Relaxed structures: InGa2As3

In InGa2As3, one Ga atom in 8 (site 2 of 3) was replaced by Si or Pb. All runs used one cell of 24 atoms, in which the atoms and the lattice relaxed.

InGa2As3 (Pmm2), relaxed in MS0 (VASP):
{"group": "Pmm2", "cell": {"a": 4.107, "b": 12.394, "c": 5.836}, "sites": [["As", "1a", 0, 0, 0.2654], ["As", "1d", 0.5, 0.5, 0.7578], ["As", "2g", 0, 0.3439, 0.2598], ["As", "2h", 0.5, 0.1698, 0.7244], ["Ga", "1b", 0, 0.5, 0.9992], ["Ga", "1c", 0.5, 0, 0.505], ["Ga", "2h", 0.5, 0.3398, 0.5022], ["In", "2g", 0, 0.1711, 0.9999]]}

InGa2As3 (Pmm2), relaxed in r2SCAN+SOC (our DFT code):
{"group": "Pmm2", "cell": {"a": 4.104, "b": 12.336, "c": 5.818}, "sites": [["As", "1a", 0, 0, 0.2638], ["As", "1d", 0.5, 0.5, 0.7614], ["As", "2g", 0, 0.3435, 0.2628], ["As", "2h", 0.5, 0.1692, 0.7236], ["Ga", "1b", 0, 0.5, 0.0039], ["Ga", "1c", 0.5, 0, 0.497], ["Ga", "2h", 0.5, 0.34, 0.5016], ["In", "2g", 0, 0.1712, 0.999]]}

InGa2As3 (Pmm2), relaxed in HSE06 (VASP):
{"group": "Pmm2", "cell": {"a": 4.108, "b": 12.361, "c": 5.833}, "sites": [["As", "1a", 0, 0, 0.2631], ["As", "1d", 0.5, 0.5, 0.7603], ["As", "2g", 0, 0.3431, 0.2617], ["As", "2h", 0.5, 0.1692, 0.7248], ["Ga", "1b", 0, 0.5, 0.0037], ["Ga", "1c", 0.5, 0, 0.4978], ["Ga", "2h", 0.5, 0.3397, 0.5016], ["In", "2g", 0, 0.1709, 0.9994]]}

InGa2As3 (Pmm2), relaxed in LDA (CP2K):
{"group": "Pmm2", "cell": {"a": 4.066, "b": 12.251, "c": 5.774}, "sites": [["As", "1a", 0, 0, 0.2636], ["As", "1d", 0.5, 0.5, 0.7611], ["As", "2g", 0, 0.3435, 0.2624], ["As", "2h", 0.5, 0.1693, 0.7234], ["Ga", "1b", 0, 0.5, 0.0032], ["Ga", "1c", 0.5, 0, 0.498], ["Ga", "2h", 0.5, 0.3402, 0.5015], ["In", "2g", 0, 0.1712, 0.9998]]}

Si substituting for Ga (site 2 of 3) in InGa2As3 (Pmm2), 1 in 8, relaxed in r2SCAN (our DFT code):
{"group": "Amm2", "cell": {"a": 12.458, "b": 8.209, "c": 11.615}, "sites": [["As", "2a", 0, 0, 0.3692], ["As", "2a", 0, 0, 0.8709], ["As", "4c", 0.3426, 0, 0.3696], ["As", "4c", 0.3479, 0, 0.8694], ["As", "4e", 0.5, 0.2439, 0.1154], ["As", "8f", 0.1693, 0.2491, 0.6403], ["Ga", "2b", 0.5, 0, 0.4943], ["Ga", "4d", 0, 0.2495, 0.7528], ["Ga", "8f", 0.3403, 0.2458, 0.2474], ["In", "4c", 0.1701, 0, 0.5011], ["In", "4c", 0.172, 0, 0.0021], ["Si", "2b", 0.5, 0, 0.9941]]}

Si substituting for Ga (site 2 of 3) in InGa2As3 (Pmm2), 1 in 8, relaxed in PBEsol (our DFT code):
{"group": "Amm2", "cell": {"a": 12.435, "b": 8.188, "c": 11.581}, "sites": [["As", "2a", 0, 0, 0.3692], ["As", "2a", 0, 0, 0.8712], ["As", "4c", 0.3423, 0, 0.3698], ["As", "4c", 0.3476, 0, 0.869], ["As", "4e", 0.5, 0.2442, 0.1156], ["As", "8f", 0.1692, 0.2489, 0.6402], ["Ga", "2b", 0.5, 0, 0.4943], ["Ga", "4d", 0, 0.2495, 0.7528], ["Ga", "8f", 0.3403, 0.2457, 0.2474], ["In", "4c", 0.17, 0, 0.5009], ["In", "4c", 0.1722, 0, 0.0021], ["Si", "2b", 0.5, 0, 0.9942]]}

Si substituting for Ga (site 2 of 3) in InGa2As3 (Pmm2), 1 in 8, relaxed in MS0 (VASP):
{"group": "Amm2", "cell": {"a": 12.487, "b": 8.212, "c": 11.629}, "sites": [["As", "2a", 0, 0, 0.3693], ["As", "2a", 0, 0, 0.8686], ["As", "4c", 0.3431, 0, 0.3719], ["As", "4c", 0.3484, 0, 0.8694], ["As", "4e", 0.5, 0.2425, 0.1168], ["As", "8f", 0.1696, 0.2499, 0.1393], ["Ga", "2b", 0.5, 0, 0.4969], ["Ga", "4d", 0, 0.2494, 0.2507], ["Ga", "8f", 0.3397, 0.2439, 0.2485], ["In", "4c", 0.1704, 0, 0.501], ["In", "4c", 0.1715, 0, 0.9998], ["Si", "2b", 0.5, 0, 0.9949]]}

Si substituting for Ga (site 2 of 3) in InGa2As3 (Pmm2), 1 in 8, relaxed in r2SCAN+SOC (our DFT code):
{"group": "Amm2", "cell": {"a": 12.458, "b": 8.207, "c": 11.614}, "sites": [["As", "2a", 0, 0, 0.3693], ["As", "2a", 0, 0, 0.8709], ["As", "4c", 0.3425, 0, 0.3697], ["As", "4c", 0.3479, 0, 0.8694], ["As", "4e", 0.5, 0.2439, 0.1155], ["As", "8f", 0.1693, 0.2491, 0.6402], ["Ga", "2b", 0.5, 0, 0.4943], ["Ga", "4d", 0, 0.2496, 0.7527], ["Ga", "8f", 0.3403, 0.2457, 0.2474], ["In", "4c", 0.1701, 0, 0.5011], ["In", "4c", 0.1719, 0, 0.002], ["Si", "2b", 0.5, 0, 0.9941]]}

Si substituting for Ga (site 2 of 3) in InGa2As3 (Pmm2), 1 in 8, relaxed in HSE06 (VASP):
{"group": "Amm2", "cell": {"a": 12.412, "b": 8.266, "c": 11.598}, "sites": [["As", "2a", 0, 0, 0.3685], ["As", "2a", 0, 0, 0.8711], ["As", "4c", 0.3429, 0, 0.3689], ["As", "4c", 0.3483, 0, 0.8701], ["As", "4e", 0.5, 0.2452, 0.1141], ["As", "8f", 0.1695, 0.2484, 0.6393], ["Ga", "2b", 0.5, 0, 0.4959], ["Ga", "4d", 0, 0.2491, 0.7528], ["Ga", "8f", 0.3409, 0.2464, 0.2479], ["In", "4c", 0.1705, 0, 0.5005], ["In", "4c", 0.1723, 0, 0.0029], ["Si", "2b", 0.5, 0, 0.9968]]}

Si substituting for Ga (site 2 of 3) in InGa2As3 (Pmm2), 1 in 8, relaxed in LDA (CP2K):
{"group": "Amm2", "cell": {"a": 12.353, "b": 8.133, "c": 11.508}, "sites": [["As", "2a", 0, 0, 0.3692], ["As", "2a", 0, 0, 0.8712], ["As", "4c", 0.3423, 0, 0.3698], ["As", "4c", 0.3472, 0, 0.869], ["As", "4e", 0.5, 0.2449, 0.116], ["As", "8f", 0.1692, 0.2489, 0.6401], ["Ga", "2b", 0.5, 0, 0.4943], ["Ga", "4d", 0, 0.2495, 0.7527], ["Ga", "8f", 0.3403, 0.2458, 0.2475], ["In", "4c", 0.17, 0, 0.5008], ["In", "4c", 0.1721, 0, 0.0021], ["Si", "2b", 0.5, 0, 0.9944]]}

Pb substituting for Ga (site 2 of 3) in InGa2As3 (Pmm2), 1 in 8, relaxed in r2SCAN (our DFT code):
{"group": "Amm2", "cell": {"a": 12.475, "b": 8.335, "c": 11.794}, "sites": [["As", "2a", 0, 0, 0.3658], ["As", "2a", 0, 0, 0.8658], ["As", "4c", 0.3285, 0, 0.8647], ["As", "4c", 0.3422, 0, 0.3656], ["As", "4e", 0.5, 0.2183, 0.6319], ["As", "8f", 0.167, 0.249, 0.6357], ["Ga", "2b", 0.5, 0, 0.4912], ["Ga", "4d", 0, 0.2493, 0.7509], ["Ga", "8f", 0.3344, 0.2469, 0.7491], ["In", "4c", 0.1645, 0, 0.0028], ["In", "4c", 0.1702, 0, 0.4986], ["Pb", "2b", 0.5, 0, 0.009]]}

Pb substituting for Ga (site 2 of 3) in InGa2As3 (Pmm2), 1 in 8, relaxed in PBEsol (our DFT code):
{"group": "Amm2", "cell": {"a": 12.477, "b": 8.299, "c": 11.758}, "sites": [["As", "2a", 0, 0, 0.367], ["As", "2a", 0, 0, 0.8654], ["As", "4c", 0.3271, 0, 0.8629], ["As", "4c", 0.342, 0, 0.3675], ["As", "4e", 0.5, 0.2232, 0.6322], ["As", "8f", 0.1668, 0.2495, 0.636], ["Ga", "2b", 0.5, 0, 0.4931], ["Ga", "4d", 0, 0.2498, 0.2511], ["Ga", "8f", 0.3342, 0.2496, 0.7489], ["In", "4c", 0.1641, 0, 0.0025], ["In", "4c", 0.1699, 0, 0.4992], ["Pb", "2b", 0.5, 0, 0.0042]]}

Pb substituting for Ga (site 2 of 3) in InGa2As3 (Pmm2), 1 in 8, relaxed in r2SCAN+SOC (our DFT code):
{"group": "Amm2", "cell": {"a": 12.471, "b": 8.333, "c": 11.788}, "sites": [["As", "2a", 0, 0, 0.3659], ["As", "2a", 0, 0, 0.866], ["As", "4c", 0.3287, 0, 0.8647], ["As", "4c", 0.3422, 0, 0.3656], ["As", "4e", 0.5, 0.2187, 0.6316], ["As", "8f", 0.1671, 0.2489, 0.6358], ["Ga", "2b", 0.5, 0, 0.4912], ["Ga", "4d", 0, 0.2493, 0.751], ["Ga", "8f", 0.3346, 0.2471, 0.7491], ["In", "4c", 0.1646, 0, 0.0029], ["In", "4c", 0.1702, 0, 0.4986], ["Pb", "2b", 0.5, 0, 0.0087]]}

Pb substituting for Ga (site 2 of 3) in InGa2As3 (Pmm2), 1 in 8, relaxed in HSE06 (VASP):
{"group": "Amm2", "cell": {"a": 12.457, "b": 8.324, "c": 11.794}, "sites": [["As", "2a", 0, 0, 0.3666], ["As", "2a", 0, 0, 0.8655], ["As", "4c", 0.3279, 0, 0.8646], ["As", "4c", 0.3418, 0, 0.3673], ["As", "4e", 0.5, 0.2221, 0.6323], ["As", "8f", 0.1668, 0.2498, 0.6348], ["Ga", "2b", 0.5, 0, 0.4938], ["Ga", "4d", 0, 0.2495, 0.7505], ["Ga", "8f", 0.3341, 0.2475, 0.7493], ["In", "4c", 0.1643, 0, 0.0017], ["In", "4c", 0.1698, 0, 0.4991], ["Pb", "2b", 0.5, 0, 0.0065]]}

Pb substituting for Ga (site 2 of 3) in InGa2As3 (Pmm2), 1 in 8, relaxed in LDA (CP2K):
{"group": "Amm2", "cell": {"a": 12.434, "b": 8.212, "c": 11.662}, "sites": [["As", "2a", 0, 0, 0.3679], ["As", "2a", 0, 0, 0.8659], ["As", "4c", 0.3291, 0, 0.863], ["As", "4c", 0.342, 0, 0.3692], ["As", "4e", 0.5, 0.2301, 0.6307], ["As", "8f", 0.167, 0.2495, 0.6367], ["Ga", "2b", 0.5, 0, 0.4943], ["Ga", "4d", 0, 0.2493, 0.2511], ["Ga", "8f", 0.3347, 0.2481, 0.2485], ["In", "4c", 0.1646, 0, 0.002], ["In", "4c", 0.1697, 0, 0.4995], ["Pb", "2b", 0.5, 0, 0.0001]]}
